Relaxed structures: Au6GeBi2

Films of Au6GeBi2 were cut with (0001) or (10-10) faces. Each has the bulk's composition, and bare surfaces. Indices refer to the conventional cell of the ordered crystal (P-3m1). The in-plane lattice was held at the bulk's, and all atoms relaxed.

The (0001) surface of Au6GeBi2 (P-3m1), 12.3 Å film, relaxed in PBEsol:
18
Lattice="6.0021 0 0 -3.001 5.198 0 0 0 23.0528" pbc="T T F"
Au 0 1.87 6.903
Au -1.382 4.263 6.903
Au 1.382 4.263 6.903
Bi 3.001 1.733 7.665
Ge 0 0 8.6
Bi 0 3.465 9.889
Au 1.585 0.915 10.421
Au 4.417 0.915 10.421
Au 3.001 3.368 10.421
Au 0 1.83 12.632
Au -1.416 4.283 12.632
Au 1.416 4.283 12.632
Bi 3.001 1.733 13.163
Ge 0 0 14.453
Bi 0 3.465 15.388
Au 1.619 0.935 16.15
Au 4.383 0.935 16.15
Au 3.001 3.328 16.15

The (10-10) surface of Au6GeBi2 (P-3m1), 10.1 Å film, relaxed in PBEsol:
18
Lattice="6.0021 0 0 0 5.8146 0 0 0 21.5825" pbc="T T F"
Bi 0 1.25 6.701
Au 3.001 2.226 6.789
Au 1.33 4.332 6.919
Au 4.672 4.332 6.919
Ge 3.001 0.012 8.053
Au 1.434 2.072 9.147
Au 4.568 2.072 9.147
Bi 0 4.791 10.025
Au 3.001 4.268 10.079
Au 0 1.547 11.504
Bi 3.001 1.024 11.557
Au 1.567 3.743 12.435
Au 4.435 3.743 12.435
Ge 0 5.803 13.53
Au 1.671 1.483 14.663
Au 4.331 1.483 14.663
Au 0 3.589 14.793
Bi 3.001 4.565 14.882
